TiMo3Te8 (Pm)

The starting structure is that of MoTe2 (P2_1/m), with 1/4 of the Mo replaced by Ti in one ordered arrangement.

Method
VASP relaxed the cell in PBE+D3(BJ), with PBE PAW potentials (Ti_sv, Mo_sv, Te), a 450 eV cutoff, Gaussian smearing of 0.1 eV. That geometry also served for r2SCAN+rVV10 (VASP).

Computing times, on virtual CPUs of a shared server
Method | k-points | One run
PBE+D3(BJ) (VASP) | 5×9×3 | 4.1 min on 2 CPUs
r2SCAN+rVV10 (VASP) | 5×9×3 | 9.8 min on 4 CPUs
One run is the wall time to compute the 12-atom cell from scratch, at fixed geometry with those k-points, plus any analysis of its bands, orbitals and charges, which differs between methods.

The density of states is a broadened average over interpolated bands, and can be 20% or more from the value at the Fermi level itself.

Properties
Property | PBE+D3(BJ) | r2SCAN+rVV10
Formation energy (eV/atom) | −0.328 | n/a
Volume per atom (Å³) | 24.13 | n/a
Density of states within 0.4 eV of E_F (states/eV per atom) | 0.45 | 0.40

It has no band gap in PBE+D3(BJ), and the states at the Fermi level are mainly Mo d and Te p.

Structure
The crystal is monoclinic (Pm). Its primitive cell in POSCAR format:
TiMo3Te8
1.0
6.4244 0 0.3498
0 3.4531 0
0.2466 0 13.0654
Ti Mo Te
1 3 8
Direct
0.8157 0.5 0.9944
0.1848 0 0.0039
0.6824 0 0.4931
0.3173 0.5 0.5089
0.4456 0.5 0.8908
0.5495 0 0.1082
0.9467 0 0.8418
0.0591 0.5 0.1558
0.4039 0 0.6588
0.5949 0.5 0.3431
0.9131 0.5 0.6077
0.0869 0 0.3936